Relaxed structures: TaW3S7Se

One point defect at a time was put into TaW3S7Se: S vacancy (site 6 of 7); Cu interstitial. The perfect cell has 24 atoms. Its lattice was held, and the atoms relaxed.

A neutral S vacancy (site 6 of 7) in TaW3S7Se (Pm), 24-atom cell, relaxed in r2SCAN+D3(BJ):
23
Lattice="0 6.4516 0 -5.588 3.2258 -0.0003 0.0007 3.2258 12.3715" pbc="T T T"
S -1.841 3.224 1.525
S -4.68 4.839 1.496
S -1.841 6.453 1.525
S -4.679 8.065 1.497
W -0.918 1.613 3.07
Ta -3.745 3.227 3.067
W -0.921 4.839 3.067
Ta -3.745 6.45 3.067
S -1.841 3.226 4.609
S -4.679 4.839 4.635
S -1.841 6.451 4.609
S -4.681 8.065 4.632
Se -3.708 6.476 7.643
Se -3.708 9.653 7.643
S -0.931 4.839 7.792
S -0.958 8.065 7.805
W -1.821 6.418 9.333
W -4.715 8.065 9.334
W -1.821 9.711 9.333
W -4.67 11.29 9.331
S -3.725 6.444 10.838
S -3.725 9.686 10.838
S -0.919 8.065 10.872

A neutral S vacancy (site 6 of 7) in TaW3S7Se (Pm), 24-atom cell, relaxed in rVV10:
23
Lattice="0 6.5436 0 -5.669 3.2718 -0.0008 0.0018 3.2718 12.4593" pbc="T T T"
S -1.869 3.271 1.518
S -4.747 4.908 1.493
S -1.869 6.545 1.518
S -4.747 8.179 1.494
W -0.934 1.636 3.089
Ta -3.797 3.273 3.086
W -0.937 4.908 3.086
Ta -3.797 6.542 3.086
S -1.869 3.272 4.654
S -4.747 4.908 4.675
S -1.869 6.543 4.654
S -4.749 8.179 4.673
Se -3.761 6.567 7.681
Se -3.761 9.792 7.681
S -0.943 4.908 7.835
S -0.969 8.179 7.854
W -1.844 6.506 9.406
W -4.786 8.179 9.406
W -1.844 9.852 9.406
W -4.737 11.451 9.404
S -3.776 6.536 10.932
S -3.776 9.823 10.932
S -0.933 8.179 10.969

A neutral Cu interstitial in TaW3S7Se (Pm), 24-atom cell, relaxed in r2SCAN+D3(BJ):
25
Lattice="0 6.4516 0 -5.588 3.2258 -0.0003 0.0007 3.2258 12.3715" pbc="T T T"
S -4.753 8.065 1.446
S -1.905 3.223 1.496
S -4.755 4.839 1.475
S -1.905 6.455 1.496
W -0.997 1.613 3.031
Ta -3.81 3.205 3.016
W -0.975 4.839 3.03
Ta -3.81 6.472 3.016
S -1.943 3.275 4.583
S -4.681 4.839 4.595
S -1.943 6.402 4.583
S -4.747 8.065 4.607
Cu -0.993 8.065 5.769
Se -3.8 6.451 7.688
Se -3.8 9.678 7.688
S -1.008 4.839 7.851
S -1.008 8.065 7.908
W -1.932 6.434 9.4
W -4.749 8.065 9.391
W -1.932 9.695 9.4
W -4.728 11.29 9.4
S -3.8 6.455 10.92
S -1.009 8.065 10.934
S -3.8 9.674 10.92
S -1.006 4.839 10.951

A neutral Cu interstitial in TaW3S7Se (Pm), 24-atom cell, relaxed in rVV10:
25
Lattice="0 6.5436 0 -5.669 3.2718 -0.0008 0.0018 3.2718 12.4593" pbc="T T T"
S -4.82 8.179 1.432
S -1.932 3.269 1.485
S -4.823 4.908 1.464
S -1.932 6.547 1.485
W -1.011 1.636 3.043
Ta -3.866 3.248 3.026
W -0.986 4.908 3.04
Ta -3.866 6.567 3.026
S -1.975 3.329 4.618
S -4.74 4.908 4.628
S -1.975 6.487 4.618
S -4.814 8.179 4.643
Cu -1.005 8.179 5.812
Se -3.855 6.543 7.728
Se -3.855 9.816 7.728
S -1.023 4.908 7.903
S -1.022 8.179 7.975
W -1.961 6.523 9.479
W -4.818 8.179 9.467
W -1.961 9.836 9.479
W -4.793 11.451 9.479
S -3.855 6.548 11.02
S -1.024 8.179 11.034
S -3.855 9.811 11.02
S -1.02 4.908 11.053
